Relaxed structures: ZrB2

In ZrB2, a fraction x of the Zr atoms was replaced by Ta. Every composition used one cell of 9 atoms with 3 of these sites, and the atoms and the lattice relaxed.

Zr2TaB6 (R-3m), relaxed in PBE (GPAW):
{"group": "R-3m", "cell": {"a": 5.44, "c": 10.383}, "sites": [["B", "18g", 0, 0.3347, 0.5], ["Ta", "3a", 0, 0, 0], ["Zr", "6c", 0, 0, 0.334]]}

ZrTa2B6 (R-3m), relaxed in PBE (GPAW):
{"group": "R-3m", "cell": {"a": 5.41, "c": 10.139}, "sites": [["B", "18f", 0, 0.3315, 0], ["Ta", "6c", 0, 0, 0.1688], ["Zr", "3b", 0, 0, 0.5]]}
